Computed properties of Ag7Pb (Fm-3m)

This crystal was derived from Ag7In (Fm-3m) by replacing In by Pb.

Method
r2SCAN: meta-GGA DFT (our DFT code), gave the structure
HSE06: hybrid DFT (our DFT code), relaxed for itself
PBEsol: plane-wave DFT (our DFT code), relaxed for itself
SevenNet-0: machine-learned potential, relaxed for itself

Computing times, on virtual CPUs of a shared AMD EPYC server
Method | k-points | One run
r2SCAN (our DFT code) | 8×8×8 | 36 s on 1 CPU
r2SCAN (VASP) | 8×8×8 | not given
PBEsol (our DFT code) | 8×8×8 | 27 s on 1 CPU
r2SCAN+rVV10 (our DFT code) | 8×8×8 | 26 s on 1 CPU
SCAN+rVV10 (VASP) | 8×8×8 | not given
N12-SX (VASP) | 6×6×6 | not given
HSE06 (our DFT code) | 7×7×7 | 94 s on 8 CPUs
SevenNet-0 | n/a | under 1 s on 1 CPU
One run is the wall time to compute the 8-atom cell from scratch, at fixed geometry with those k-points, plus any analysis of its bands, orbitals and charges, which differs between methods. N12-SX (VASP) takes its exact exchange from every second k-point along each axis.

r2SCAN: This metal's shear constants change too much with the k-mesh or smearing to give. HSE06 tends to make a metal's bands too wide and its moments too large, so a GGA is often nearer to measurement. The density of states is a broadened average over interpolated bands, and can be 20% or more from the value at the Fermi level itself. A review of the runs doubts the density of states, as the k-mesh, or the interpolation on it, may be too coarse.

Properties
Property | Method and value
Formation energy (eV/atom) | r2SCAN gives 0.060, HSE06 gives 0.044, PBEsol gives 0.058, SevenNet-0 gives 0.049
Volume per atom (Å³) | r2SCAN gives 18.59, HSE06 gives 18.98, PBEsol gives 17.88, SevenNet-0 gives 19.41
Bulk modulus (GPa) | r2SCAN gives 87, HSE06 gives 76, PBEsol gives 102, SevenNet-0 gives 75
Density of states at E_F (states/eV per atom) | r2SCAN gives 0.27, HSE06 gives 0.28, PBEsol gives 0.28
Highest phonon at Γ (cm⁻¹) | HSE06 gives 147, PBEsol gives 163, SevenNet-0 gives 145

It has no band gap in r2SCAN. It has none in N12-SX or HSE06 either.

Stability
At 0 K, PBEsol finds no imaginary vibration at the zone centre. In r2SCAN it is unstable against its elements.

Structure
The crystal is cubic (Fm-3m). Its primitive cell in POSCAR format:
Ag7Pb
1.0
0 4.205 4.205
4.205 0 4.205
4.205 4.205 0
Ag Pb
7 1
Direct
0 0 0
0.5 0 0
0.5 0 0.5
0 0.5 0.5
0 0.5 0
0.5 0.5 0
0 0 0.5
0.5 0.5 0.5